Monoclinic RuCo2NiSi8 from first principles

The starting structure is that of NiSi2 (Fm-3m), with 1/2 of the Ni replaced by Co and 1/4 of the Ni replaced by Ru in one ordered arrangement.

How was it computed?
VASP relaxed the cell in PBE, with PBE PAW potentials (Si, Co, Ni, Ru_pv), a 450 eV cutoff, Gaussian smearing of 0.1 eV. A copy was also relaxed with the machine-learned potential MACE-MPA-0.

Computing times, on virtual CPUs of a shared server
Method | k-points | One run
PBE (VASP) | 9×9×5 | 4.5 min on 4 CPUs
r2SCAN+rVV10 (VASP) | 9×9×5 | 9.7 min on 16 CPUs
MACE-MPA-0 | n/a | under 1 s on 1 CPU
One run is the wall time to compute the 12-atom cell from scratch, at fixed geometry with those k-points, plus any analysis of its bands, orbitals and charges, which differs between methods.

A machine-learned potential finds that this structure, once disturbed, distorts and gains at least 8 meV per atom. The density of states is a broadened average over interpolated bands, and can be 20% or more from the value at the Fermi level itself. The properties listed below are for a state with no moment on Co or Ni. The k-mesh alone can make changes of about 3% in the density of states, so its trend here is hardly resolved.

Where are the atoms?
{"space_group": "Cm (No. 8)", "abc_angstrom": [12.826, 3.816, 6.709], "angles": [90, 99.42, 90], "sites": [["Si", "2a", 0.9322, 0, 0.2934], ["Si", "2a", 0.8153, 0, 0.9377], ["Si", "2a", 0.4364, 0, 0.8191], ["Si", "2a", 0.3071, 0, 0.4442], ["Si", "2a", 0.1849, 0, 0.0607], ["Si", "2a", 0.0696, 0, 0.701], ["Si", "2a", 0.6933, 0, 0.573], ["Si", "2a", 0.5615, 0, 0.1713], ["Co", "2a", 0.0002, 0, 0.9959], ["Co", "2a", 0.2527, 0, 0.7608], ["Ni", "2a", 0.7469, 0, 0.2489], ["Ru", "2a", 0.5, 0, 0.494]]}

What does the calculation predict?
Method | Formation energy (eV/atom) | Volume per atom (Å³) | Bulk modulus (GPa) | Density of states within 0.4 eV of E_F (states/eV per atom)
PBE | −0.401 | 13.50 | n/a | 0.36
MACE-MPA-0 | −0.413 | 13.61 | 172 | n/a

It has no band gap in PBE.

What is known of its stability?
At 0 K, MACE-MPA-0 finds no imaginary vibration at the zone centre.